Trigonal ZrTi7O4 from first principles

ZrTi7O4 was derived from Ti2O (P-3m1) by replacing 12.5% of the Ti by Zr in an ordered pattern.

Method
We optimised the atoms and lattice with plane-wave r2SCAN in VASP, keeping the symmetry. For comparison we relaxed it with PBEsol (VASP) and the machine-learned potential SevenNet-l3i5.

Computing times, on virtual CPUs of a shared Intel Xeon server
Method | k-points | One run
r2SCAN (VASP) | 7×6×6 | not given
r2SCAN (GPAW) | 7×6×6 | 8.3 min on 8 CPUs
PBEsol (VASP) | 7×6×6 | not given
SevenNet-l3i5 | n/a | under 1 s on 1 CPU
PBEsol+DMFT (w2dynamics) | 8×6×6 | not given
One run is the wall time to compute the 12-atom cell from scratch, at fixed geometry with those k-points, plus any analysis of its bands, orbitals and charges, which differs between methods. DMFT's k-points and times are for primitive cells, which can have fewer atoms, and one run covers its bands and all the iterations of its loop.

The density of states is a broadened average over interpolated bands, and can be 20% or more from the value at the Fermi level itself.

Structure
Trigonal, P3m1 (No. 156), with a = 5.999 Å, c = 4.881 Å
O 3d (0.1732, 0.3464, 0.994), 1c (2/3, 1/3, 0.003)
Zr 1a (0, 0, 0.270)
Ti 3d (0.5011, 0.0021, 0.269), 3d (0.3373, 0.1686, 0.738), 1b (1/3, 2/3, 0.723)

Properties
Method | Formation energy (eV/atom) | Volume per atom (Å³) | Bulk modulus (GPa) | Density of states within 0.4 eV of E_F (states/eV per atom)
r2SCAN | −1.970 | 12.68 | n/a | 0.37
PBEsol | −1.894 | 12.41 | n/a | 0.45
SevenNet-l3i5 | −1.822 | 12.72 | 189 | n/a

It has no band gap in r2SCAN, and the states at the Fermi level are mainly Ti d. Dynamical mean-field theory (PBEsol+DMFT in w2dynamics; U = 4.6 eV and J = 0.57 eV on Ti d; a static U of 8 eV on O p) describes the paramagnet at 600 K. Such results depend on U and J, and some true Mott insulators stay metals. The paramagnet is a Fermi liquid. It has a mass enhancement of 1.2 and no large unscreened d moment.

Stability
At 0 K, SevenNet-l3i5 finds no imaginary vibration in a supercell of 24 atoms. Its r2SCAN energy of mixing from Ti2O and Zr2O in the P-3m1 structure is +32 meV/atom.